Relaxed structures: Nb2Mo

Films of Nb2Mo were cut with (001), (100), (110) or (101) faces. Each has the bulk's composition, and bare surfaces. Indices refer to the conventional cell of the ordered crystal (I4/mmm). On the cubic axes of the simpler crystal in which Nb and Mo aren't told apart, (001) is of the type {100}, (100) is of the type {100}, (110) is of the type {110} and (101) is of the type {310}. The in-plane lattice was held at the bulk's, and all atoms relaxed.

Nb2Mo (I4/mmm), relaxed in SG4 (VASP):
{"group": "I4/mmm", "cell": {"a": 3.21, "c": 9.717}, "sites": [["Mo", "2a", 0, 0, 0], ["Nb", "4e", 0, 0, 0.3386]]}

The (001) surface of Nb2Mo (I4/mmm), 14.6 Å film, relaxed in SG4 (VASP):
9
Lattice="3.2098 0 0 0 3.2098 0 0 0 25.8458" pbc="T T F"
Nb 0 0 6.553
Mo 1.605 1.605 8.006
Nb 0 0 9.596
Nb 1.605 1.605 11.362
Mo 0 0 12.923
Nb 1.605 1.605 14.484
Nb 0 0 16.25
Mo 1.605 1.605 17.84
Nb 0 0 19.293

The (100) surface of Nb2Mo (I4/mmm), 8.0 Å film, relaxed in r2SCAN (VASP):
15
Lattice="9.8236 0 0 0 3.2331 0 0 0 19.4163" pbc="T T F"
Nb 1.456 1.617 6.567
Nb 8.368 1.617 6.567
Mo 4.912 1.617 6.758
Nb 3.314 0 8.048
Nb 6.51 0 8.048
Mo 0 0 8.073
Nb 1.621 1.617 9.708
Mo 4.912 1.617 9.708
Nb 8.202 1.617 9.708
Mo 0 0 11.343
Nb 3.314 0 11.368
Nb 6.51 0 11.368
Mo 4.912 1.617 12.658
Nb 1.456 1.617 12.849
Nb 8.368 1.617 12.849

The (100) surface of Nb2Mo (I4/mmm), 8.0 Å film, relaxed in PBEsol (ABINIT):
15
Lattice="9.7177 0 0 0 3.2107 0 0 0 19.4163" pbc="T T F"
Nb 1.458 1.605 6.588
Nb 8.26 1.605 6.588
Mo 4.859 1.605 6.775
Mo 0 0 8.082
Nb 3.271 0 8.06
Nb 6.447 0 8.06
Nb 1.607 1.605 9.708
Mo 4.859 1.605 9.708
Nb 8.111 1.605 9.708
Mo 0 0 11.335
Nb 3.271 0 11.356
Nb 6.447 0 11.356
Mo 4.859 1.605 12.641
Nb 1.458 1.605 12.828
Nb 8.26 1.605 12.828

The (100) surface of Nb2Mo (I4/mmm), 8.0 Å film, relaxed in SG4 (VASP):
15
Lattice="9.7172 0 0 0 3.2098 0 0 0 19.4163" pbc="T T F"
Nb 1.457 1.605 6.583
Nb 8.26 1.605 6.583
Mo 4.859 1.605 6.771
Mo 0 0 8.082
Nb 3.271 0 8.061
Nb 6.446 0 8.061
Nb 1.605 1.605 9.708
Mo 4.859 1.605 9.708
Nb 8.113 1.605 9.708
Mo 0 0 11.334
Nb 3.271 0 11.355
Nb 6.446 0 11.355
Mo 4.859 1.605 12.646
Nb 1.457 1.605 12.833
Nb 8.26 1.605 12.833
